Relaxed structures: WMoS3Te

One point defect at a time was put into WMoS3Te: Te-on-S antisite (site 1 of 3); Te-on-Mo antisite; Te vacancy. The perfect cell has 24 atoms. Its lattice was held, and the atoms relaxed.

A neutral Te-on-S antisite (site 1 of 3) in WMoS3Te (P3m1), 24-atom cell, relaxed in PBE+D3(BJ) (VASP):
{"group": "P3m1", "cell": {"a": 6.46, "c": 12.518}, "sites": [["Mo", "1a", 0, 0, 0.7343], ["Mo", "3d", 0.0011, 0.5006, 0.7349], ["S", "1a", 0, 0, 0.1308], ["S", "1b", "1/3", "2/3", 0.6137], ["S", "3d", 0.0021, 0.5011, 0.1264], ["S", "3d", 0.3356, 0.1678, 0.6151], ["S", "3d", 0.5002, 0.0004, 0.3744], ["Te", "1a", 0, 0, 0.4049], ["Te", "1b", "1/3", "2/3", 0.891], ["Te", "3d", 0.3328, 0.1664, 0.8905], ["W", "1b", "1/3", "2/3", 0.2509], ["W", "3d", 0.339, 0.1695, 0.2501]]}

A neutral Te-on-Mo antisite in WMoS3Te (P3m1), 24-atom cell, relaxed in PBE+D3(BJ) (VASP):
{"group": "P3m1", "cell": {"a": 6.46, "c": 12.518}, "sites": [["Mo", "3d", 0.5008, 0.0017, 0.7337], ["S", "1a", 0, 0, 0.1356], ["S", "1a", 0, 0, 0.3823], ["S", "1b", "1/3", "2/3", 0.6168], ["S", "3d", 0.0015, 0.5008, 0.3817], ["S", "3d", 0.3757, 0.1879, 0.5987], ["S", "3d", 0.5001, 0.0002, 0.1348], ["Te", "1a", 0, 0, 0.6975], ["Te", "1b", "1/3", "2/3", 0.8876], ["Te", "3d", 0.3415, 0.1707, 0.8999], ["W", "1b", "1/3", "2/3", 0.2577], ["W", "3d", 0.3336, 0.1668, 0.2586]]}

A neutral Te vacancy in WMoS3Te (P3m1), 24-atom cell, relaxed in PBE+D3(BJ) (VASP):
{"group": "P3m1", "cell": {"a": 6.46, "c": 12.518}, "sites": [["Mo", "1c", "2/3", "1/3", 0.7308], ["Mo", "3d", 0.1587, 0.3174, 0.7319], ["S", "1a", 0, 0, 0.6069], ["S", "1c", "2/3", "1/3", 0.1329], ["S", "1c", "2/3", "1/3", 0.3802], ["S", "3d", 0.0082, 0.5041, 0.6136], ["S", "3d", 0.1662, 0.3325, 0.1326], ["S", "3d", 0.1668, 0.3336, 0.3801], ["Te", "3d", 0.5008, 0.0015, 0.8874], ["W", "1a", 0, 0, 0.2565], ["W", "3d", 0.0001, 0.5001, 0.2562]]}
